Relaxed structures: InN

Films of InN with (10-10) faces were cut to different thicknesses. Each has the bulk's composition, and bare surfaces. The in-plane lattice was held at the bulk's, and all atoms relaxed.

The (10-10) surface of InN (P63mc), 6.1 Å film, relaxed in PBEsol (VASP):
8
Lattice="3.5388 0 0 0 5.716 0 0 0 17.0864" pbc="T T F"
N 1.769 3.579 6.47
In 1.769 5.587 6.859
In 0 2.882 7.329
N 0 0.756 7.559
N 0 3.614 9.527
In 0 0.024 9.758
In 1.769 2.729 10.227
N 1.769 0.721 10.617

The (10-10) surface of InN (P63mc), 9.2 Å film, relaxed in PBEsol (VASP):
12
Lattice="3.5388 0 0 0 5.716 0 0 0 20.1512" pbc="T T F"
N 1.769 3.546 6.482
In 1.769 5.562 6.802
In 0 2.892 7.41
N 0 0.744 7.533
N 0 3.58 9.541
In 0 0.024 9.645
In 1.769 2.882 10.507
N 1.769 0.722 10.611
N 1.769 3.602 12.618
In 1.769 0.034 12.741
In 0 2.704 13.349
N 0 0.688 13.669

The (10-10) surface of InN (P63mc), 12.3 Å film, relaxed in PBEsol (VASP):
16
Lattice="3.5388 0 0 0 5.716 0 0 0 23.216" pbc="T T F"
N 1.769 3.534 6.484
In 1.769 5.551 6.79
In 0 2.888 7.425
N 0 0.736 7.527
N 0 3.565 9.548
In 0 0.006 9.624
N 1.769 0.721 10.598
In 1.769 2.89 10.553
N 1.769 3.579 12.618
In 1.769 0.032 12.663
In 0 2.864 13.592
N 0 0.707 13.668
N 0 3.594 15.689
In 0 0.03 15.791
In 1.769 2.693 16.426
N 1.769 0.676 16.732
